Relaxed structures: V5Se2S2

Biaxial strain was applied to V5Se2S2 in the (001) plane. Positive strain is tensile. Indices refer to the conventional cell of the ordered crystal (C2/m). The atoms and the rest of the lattice relaxed, so that the only stress is the imposed one.

V5Se2S2 (C2/m), relaxed in HSE06:
{"group": "C2/m", "cell": {"a": 12.626, "b": 3.188, "c": 8.856, "beta": 133.16}, "sites": [["S", "4i", 0.2374, 0.5, 0.8037], ["Se", "4i", 0.0599, 0, 0.3503], ["V", "2a", 0, 0, 0], ["V", "4i", 0.1241, 0.5, 0.9235], ["V", "4i", 0.1941, 0.5, 0.3125]]}

V5Se2S2 (C2/m), relaxed in HSE12s:
{"group": "C2/m", "cell": {"a": 12.62, "b": 3.175, "c": 8.873, "beta": 133.26}, "sites": [["S", "4i", 0.2375, 0.5, 0.8042], ["Se", "4i", 0.0597, 0, 0.3493], ["V", "2a", 0, 0, 0], ["V", "4i", 0.1248, 0.5, 0.9232], ["V", "4i", 0.1947, 0.5, 0.3127]]}

V5Se2S2 (C2/m), +1.2% biaxial strain in the (001) plane, relaxed in r2SCAN:
{"group": "C2/m", "cell": {"a": 12.857, "b": 3.284, "c": 8.871, "beta": 133.41}, "sites": [["S", "4i", 0.2403, 0.5, 0.8075], ["Se", "4i", 0.0617, 0, 0.3503], ["V", "2a", 0, 0, 0], ["V", "4i", 0.1222, 0.5, 0.9222], ["V", "4i", 0.1905, 0.5, 0.3064]]}

V5Se2S2 (C2/m), +1.2% biaxial strain in the (001) plane, relaxed in PBEsol:
{"group": "C2/m", "cell": {"a": 12.747, "b": 3.225, "c": 8.785, "beta": 133.36}, "sites": [["S", "4i", 0.2397, 0.5, 0.8038], ["Se", "4i", 0.0589, 0, 0.3496], ["V", "2a", 0, 0, 0], ["V", "4i", 0.1241, 0.5, 0.9221], ["V", "4i", 0.1922, 0.5, 0.3107]]}

V5Se2S2 (C2/m), +1.2% biaxial strain in the (001) plane, relaxed in HSE06:
{"group": "C2/m", "cell": {"a": 12.779, "b": 3.226, "c": 8.857, "beta": 133.61}, "sites": [["S", "4i", 0.2379, 0.5, 0.8044], ["Se", "4i", 0.0611, 0, 0.3504], ["V", "2a", 0, 0, 0], ["V", "4i", 0.1242, 0.5, 0.9232], ["V", "4i", 0.1924, 0.5, 0.3102]]}

V5Se2S2 (C2/m), +1.2% biaxial strain in the (001) plane, relaxed in HSE12s:
{"group": "C2/m", "cell": {"a": 12.772, "b": 3.213, "c": 8.873, "beta": 133.73}, "sites": [["S", "4i", 0.2382, 0.5, 0.8049], ["Se", "4i", 0.0607, 0, 0.3495], ["V", "2a", 0, 0, 0], ["V", "4i", 0.1249, 0.5, 0.9224], ["V", "4i", 0.1929, 0.5, 0.3105]]}

V5Se2S2 (C2/m), +2.4% biaxial strain in the (001) plane, relaxed in r2SCAN:
{"group": "C2/m", "cell": {"a": 12.811, "b": 3.323, "c": 8.871, "beta": 132.94}, "sites": [["S", "4i", 0.241, 0.5, 0.6731], ["Se", "4i", 0.0631, 0, 0.7757], ["V", "2a", 0, 0, 0], ["V", "4i", 0.1221, 0.5, 0.3223], ["V", "4i", 0.1882, 0.5, 0.0734]]}

V5Se2S2 (C2/m), +2.4% biaxial strain in the (001) plane, relaxed in PBEsol:
{"group": "C2/m", "cell": {"a": 12.699, "b": 3.264, "c": 8.778, "beta": 132.83}, "sites": [["S", "4i", 0.2407, 0.5, 0.6764], ["Se", "4i", 0.0602, 0, 0.7706], ["V", "2a", 0, 0, 0], ["V", "4i", 0.124, 0.5, 0.3266], ["V", "4i", 0.1904, 0.5, 0.0727]]}

V5Se2S2 (C2/m), +2.4% biaxial strain in the (001) plane, relaxed in HSE06:
{"group": "C2/m", "cell": {"a": 12.735, "b": 3.265, "c": 8.848, "beta": 133.13}, "sites": [["S", "4i", 0.2385, 0.5, 0.6718], ["Se", "4i", 0.0621, 0, 0.7737], ["V", "2a", 0, 0, 0], ["V", "4i", 0.1244, 0.5, 0.3259], ["V", "4i", 0.1903, 0.5, 0.073]]}

V5Se2S2 (C2/m), +2.4% biaxial strain in the (001) plane, relaxed in HSE12s:
{"group": "C2/m", "cell": {"a": 12.729, "b": 3.251, "c": 8.867, "beta": 133.28}, "sites": [["S", "4i", 0.239, 0.5, 0.6723], ["Se", "4i", 0.0616, 0, 0.7734], ["V", "2a", 0, 0, 0], ["V", "4i", 0.1251, 0.5, 0.3286], ["V", "4i", 0.1908, 0.5, 0.0737]]}

V5Se2S2 (C2/m), +3.6% biaxial strain in the (001) plane, relaxed in r2SCAN:
{"group": "C2/m", "cell": {"a": 12.723, "b": 3.362, "c": 8.885, "beta": 132.32}, "sites": [["S", "4i", 0.2417, 0.5, 0.6728], ["Se", "4i", 0.0648, 0, 0.7788], ["V", "2a", 0, 0, 0], ["V", "4i", 0.1221, 0.5, 0.3221], ["V", "4i", 0.1857, 0.5, 0.0724]]}

V5Se2S2 (C2/m), +3.6% biaxial strain in the (001) plane, relaxed in PBEsol:
{"group": "C2/m", "cell": {"a": 12.613, "b": 3.302, "c": 8.781, "beta": 132.14}, "sites": [["S", "4i", 0.2418, 0.5, 0.677], ["Se", "4i", 0.0615, 0, 0.7732], ["V", "2a", 0, 0, 0], ["V", "4i", 0.1239, 0.5, 0.327], ["V", "4i", 0.1886, 0.5, 0.0717]]}

V5Se2S2 (C2/m), +3.6% biaxial strain in the (001) plane, relaxed in HSE06:
{"group": "C2/m", "cell": {"a": 12.628, "b": 3.303, "c": 8.842, "beta": 132.38}, "sites": [["S", "4i", 0.2392, 0.5, 0.6722], ["Se", "4i", 0.0632, 0, 0.7755], ["V", "2a", 0, 0, 0], ["V", "4i", 0.1246, 0.5, 0.3265], ["V", "4i", 0.1879, 0.5, 0.0714]]}

V5Se2S2 (C2/m), +3.6% biaxial strain in the (001) plane, relaxed in HSE12s:
{"group": "C2/m", "cell": {"a": 12.628, "b": 3.29, "c": 8.869, "beta": 132.59}, "sites": [["S", "4i", 0.2397, 0.5, 0.6731], ["Se", "4i", 0.0626, 0, 0.7749], ["V", "2a", 0, 0, 0], ["V", "4i", 0.1251, 0.5, 0.3295], ["V", "4i", 0.1886, 0.5, 0.072]]}

V5Se2S2 (C2/m), +3.6% biaxial strain in the (001) plane, other dimensions held, relaxed in r2SCAN:
{"group": "C2/m", "cell": {"a": 13.005, "b": 3.362, "c": 9.029, "beta": 133.28}, "sites": [["S", "4i", 0.2421, 0.5, 0.6712], ["Se", "4i", 0.066, 0, 0.7829], ["V", "2a", 0, 0, 0], ["V", "4i", 0.1214, 0.5, 0.3191], ["V", "4i", 0.1867, 0.5, 0.0749]]}

V5Se2S2 (C2/m), +3.6% biaxial strain in the (001) plane, other dimensions held, relaxed in PBEsol:
{"group": "C2/m", "cell": {"a": 12.894, "b": 3.302, "c": 8.95, "beta": 133.27}, "sites": [["S", "4i", 0.2418, 0.5, 0.675], ["Se", "4i", 0.0622, 0, 0.7778], ["V", "2a", 0, 0, 0], ["V", "4i", 0.1237, 0.5, 0.3246], ["V", "4i", 0.1901, 0.5, 0.0749]]}

V5Se2S2 (C2/m), +3.6% biaxial strain in the (001) plane, other dimensions held, relaxed in HSE06:
{"group": "C2/m", "cell": {"a": 12.935, "b": 3.303, "c": 9.009, "beta": 133.49}, "sites": [["S", "4i", 0.2397, 0.5, 0.6706], ["Se", "4i", 0.0642, 0, 0.7797], ["V", "2a", 0, 0, 0], ["V", "4i", 0.1238, 0.5, 0.3239], ["V", "4i", 0.1898, 0.5, 0.0747]]}

V5Se2S2 (C2/m), +3.6% biaxial strain in the (001) plane, other dimensions held, relaxed in HSE12s:
{"group": "C2/m", "cell": {"a": 12.931, "b": 3.29, "c": 9.023, "beta": 133.61}, "sites": [["S", "4i", 0.2407, 0.5, 0.672], ["Se", "4i", 0.063, 0, 0.7785], ["V", "2a", 0, 0, 0], ["V", "4i", 0.1251, 0.5, 0.3283], ["V", "4i", 0.1904, 0.5, 0.0753]]}
